Relaxed structures: Ag5InSn2

In Ag5InSn2, one In atom in 4 was replaced by Si or Cd. All runs used one cell of 32 atoms, in which the atoms and the lattice relaxed.

Ag5InSn2 (I4/mmm), relaxed in r2SCAN (VASP):
{"group": "I4/mmm", "cell": {"a": 6.104, "c": 8.541}, "sites": [["Ag", "2a", 0, 0, 0], ["Ag", "8f", 0.25, 0.25, 0.25], ["In", "2b", 0, 0, 0.5], ["Sn", "4c", 0, 0.5, 0]]}

Ag5InSn2 (I4/mmm), relaxed in PBEsol (GPAW):
{"group": "I4/mmm", "cell": {"a": 6.037, "c": 8.396}, "sites": [["Ag", "2a", 0, 0, 0], ["Ag", "8f", 0.25, 0.25, 0.25], ["In", "2b", 0, 0, 0.5], ["Sn", "4c", 0, 0.5, 0]]}

Si substituting for In in Ag5InSn2 (I4/mmm), 1 in 4, relaxed in r2SCAN (VASP):
{"group": "I4/mmm", "cell": {"a": 8.559, "c": 17.198}, "sites": [["Ag", "4c", 0, 0.5, 0], ["Ag", "4e", 0, 0, 0.2474], ["Ag", "16n", 0, 0.2467, 0.3746], ["Ag", "16n", 0, 0.2505, 0.1231], ["In", "2a", 0, 0, 0], ["In", "4d", 0, 0.5, 0.25], ["Si", "2b", 0, 0, 0.5], ["Sn", "8f", 0.25, 0.25, 0.25], ["Sn", "8h", 0.2398, 0.2398, 0.5]]}

Si substituting for In in Ag5InSn2 (I4/mmm), 1 in 4, relaxed in PBEsol (GPAW):
{"group": "I4/mmm", "cell": {"a": 8.477, "c": 16.869}, "sites": [["Ag", "4c", 0, 0.5, 0], ["Ag", "4e", 0, 0, 0.2477], ["Ag", "16n", 0, 0.2462, 0.3749], ["Ag", "16n", 0, 0.2506, 0.1233], ["In", "2a", 0, 0, 0], ["In", "4d", 0, 0.5, 0.25], ["Si", "2b", 0, 0, 0.5], ["Sn", "8f", 0.25, 0.25, 0.25], ["Sn", "8h", 0.2411, 0.2411, 0.5]]}

Cd substituting for In in Ag5InSn2 (I4/mmm), 1 in 4, relaxed in r2SCAN (VASP):
{"group": "I4/mmm", "cell": {"a": 8.61, "c": 17.087}, "sites": [["Ag", "4c", 0, 0.5, 0], ["Ag", "4e", 0, 0, 0.2505], ["Ag", "16n", 0, 0.2486, 0.3756], ["Ag", "16n", 0, 0.2498, 0.1246], ["Cd", "2b", 0, 0, 0.5], ["In", "2a", 0, 0, 0], ["In", "4d", 0, 0.5, 0.25], ["Sn", "8f", 0.25, 0.25, 0.25], ["Sn", "8h", 0.2481, 0.2481, 0.5]]}

Cd substituting for In in Ag5InSn2 (I4/mmm), 1 in 4, relaxed in PBEsol (GPAW):
{"group": "I4/mmm", "cell": {"a": 8.513, "c": 16.805}, "sites": [["Ag", "4c", 0, 0.5, 0], ["Ag", "4e", 0, 0, 0.2502], ["Ag", "16n", 0, 0.2486, 0.3755], ["Ag", "16n", 0, 0.2498, 0.1245], ["Cd", "2b", 0, 0, 0.5], ["In", "2a", 0, 0, 0], ["In", "4d", 0, 0.5, 0.25], ["Sn", "8f", 0.25, 0.25, 0.25], ["Sn", "8h", 0.2476, 0.2476, 0.5]]}
